Relaxed structures: Hf5TiN6

The amount of C in Hf5TiN6 was varied, by putting it in place of one N atom (site 2 of 3) in cells of 48 and 12 atoms. In each cell the atoms and the lattice relaxed.

C substituting for N (site 2 of 3) in Hf5TiN6 (P-3m1), 4.17% C, relaxed in PBE (VASP):
{"group": "P3m1", "cell": {"a": 6.376, "c": 15.515}, "sites": [["C", "1a", 0, 0, 0.077], ["Hf", "1a", 0, 0, 0.3311], ["Hf", "1a", 0, 0, 0.8401], ["Hf", "1b", "1/3", "2/3", 0.1591], ["Hf", "1b", "1/3", "2/3", 0.6693], ["Hf", "1c", "2/3", "1/3", 0.4999], ["Hf", "3d", 0.0003, 0.5002, 0.3314], ["Hf", "3d", 0.1664, 0.3328, 0.5001], ["Hf", "3d", 0.3311, 0.1656, 0.1591], ["Hf", "3d", 0.333, 0.1665, 0.6692], ["Hf", "3d", 0.5003, 0.0005, 0.8402], ["N", "1a", 0, 0, 0.585], ["N", "1b", "1/3", "2/3", 0.4155], ["N", "1b", "1/3", "2/3", 0.9203], ["N", "1c", "2/3", "1/3", 0.2467], ["N", "1c", "2/3", "1/3", 0.7545], ["N", "3d", 0, 0.5, 0.5849], ["N", "3d", 0.0002, 0.5001, 0.0782], ["N", "3d", 0.1669, 0.3338, 0.755], ["N", "3d", 0.1676, 0.3353, 0.2458], ["N", "3d", 0.3336, 0.1668, 0.4152], ["N", "3d", 0.3342, 0.1671, 0.9209], ["Ti", "1c", "2/3", "1/3", 0.9997], ["Ti", "3d", 0.1631, 0.3262, 0.0005]]}

C substituting for N (site 2 of 3) in Hf5TiN6 (P-3m1), 16.7% C, relaxed in PBE (VASP):
12
Lattice="3.1955 0 0 -1.5978 2.7674 0 0 0 15.5828" pbc="T T T"
Ti 0 0 0.016
C 1.598 0.922 1.195
Hf 0 1.845 2.479
N 0 0 3.886
Hf 1.598 0.922 5.193
N 0 1.845 6.48
Hf 0 0 7.798
N 1.598 0.922 9.116
Hf 0 1.845 10.423
N 0 0 11.751
Hf 1.598 0.922 13.068
N 0 1.845 14.301
